Relaxed structures: Nb2CN

One point defect at a time was put into Nb2CN: Nb vacancy; N interstitial. The perfect cell has 36 atoms. Its lattice was held, and the atoms relaxed.

Nb2CN (P-3m1), relaxed in PBEsol (VASP):
{"group": "P-3m1", "cell": {"a": 3.013, "c": 5.429}, "sites": [["C", "1b", 0, 0, 0.5], ["N", "1a", 0, 0, 0], ["Nb", "2d", "1/3", "2/3", 0.7451]]}

A neutral Nb vacancy in Nb2CN (P-3m1), 36-atom cell, relaxed in PBEsol (VASP):
{"group": "R3m", "cell": {"a": 9.04, "c": 16.287}, "sites": [["C", "9b", 0.1044, 0.5522, 0.3893], ["C", "9b", 0.1092, 0.5546, 0.7225], ["C", "9b", 0.1111, 0.2222, 0.3887], ["N", "9b", 0.0972, 0.5486, 0.2194], ["N", "9b", 0.1078, 0.5539, 0.8908], ["N", "9b", 0.1105, 0.2209, 0.8875], ["Nb", "3a", 0, 0, 0.3092], ["Nb", "3a", 0, 0, 0.9727], ["Nb", "9b", 0.2182, 0.1091, 0.4738], ["Nb", "9b", 0.2183, 0.1091, 0.7995], ["Nb", "9b", 0.2189, 0.1094, 0.1382], ["Nb", "18c", 0.0008, 0.3393, 0.3081]]}

A neutral N interstitial in Nb2CN (P-3m1), 36-atom cell, relaxed in PBEsol (VASP):
37
Lattice="5.4289 0 -5.219 -5.4289 -4.5198 -2.6095 -5.4289 4.5198 -2.6095" pbc="T T T"
Nb -6.823 0.006 -8.676
C -2.715 -1.509 -7.832
N 0.039 1.449 -7.804
N -5.468 1.514 -7.766
C -2.714 1.47 -7.765
N 0 4.512 -7.815
Nb -4.057 -0.009 -6.962
Nb 1.412 -0.013 -6.987
Nb 1.394 2.991 -6.952
Nb 1.255 -3.139 -6.846
Nb -6.818 -1.473 -6.095
Nb -1.384 -1.504 -6.105
Nb -6.841 1.537 -6.092
Nb -1.371 1.514 -6.082
C -2.714 0.035 -5.279
N 0.036 -0.014 -5.288
C -2.736 -3.011 -5.242
C -8.162 0 -5.215
C 2.733 -0.003 -5.217
N -5.465 0.067 -5.241
C -2.714 3.018 -5.219
N 0 3.012 -5.217
Nb -4.159 -1.481 -4.51
Nb -4.045 1.519 -4.359
Nb 1.389 1.496 -4.381
Nb 1.381 -1.503 -4.341
Nb -1.27 0.127 -3.582
Nb -6.816 -3.006 -3.48
Nb -6.81 -0.009 -3.479
Nb -6.684 2.979 -3.314
C -2.714 -1.197 -3.145
N -5.385 -1.52 -2.614
N -0.044 -1.496 -2.6
C -2.693 1.525 -2.623
N 0 1.509 -2.613
N -2.714 -1.855 -2.007
Nb 1.387 -0.003 -1.746
